Relaxed structures: BaS

In BaS, every Ba atom was replaced by Zn or Hg. Each began in the structure of BaS, and the atoms and the lattice relaxed within its symmetry.

BaS (Fm-3m), relaxed in r2SCAN (our DFT code):
{"group": "Fm-3m", "cell": {"a": 6.425}, "sites": [["Ba", "4a", 0, 0, 0], ["S", "4b", 0, 0, 0.5]]}

BaS (Fm-3m), relaxed in LDA (Quantum ESPRESSO):
{"group": "Fm-3m", "cell": {"a": 6.284}, "sites": [["Ba", "4a", 0, 0, 0], ["S", "4b", 0, 0, 0.5]]}

BaS (Fm-3m), relaxed in HSE06 (our DFT code):
{"group": "Fm-3m", "cell": {"a": 6.408}, "sites": [["Ba", "4a", 0, 0, 0], ["S", "4b", 0, 0, 0.5]]}

HgS (Fm-3m), unstable to distortion according to a learned potential, relaxed in r2SCAN (our DFT code):
{"group": "Fm-3m", "cell": {"a": 5.52}, "sites": [["Hg", "4a", 0, 0, 0], ["S", "4b", 0, 0, 0.5]]}

HgS (Fm-3m), unstable to distortion according to a learned potential, relaxed in LDA (Quantum ESPRESSO):
{"group": "Fm-3m", "cell": {"a": 5.403}, "sites": [["Hg", "4a", 0, 0, 0], ["S", "4b", 0, 0, 0.5]]}
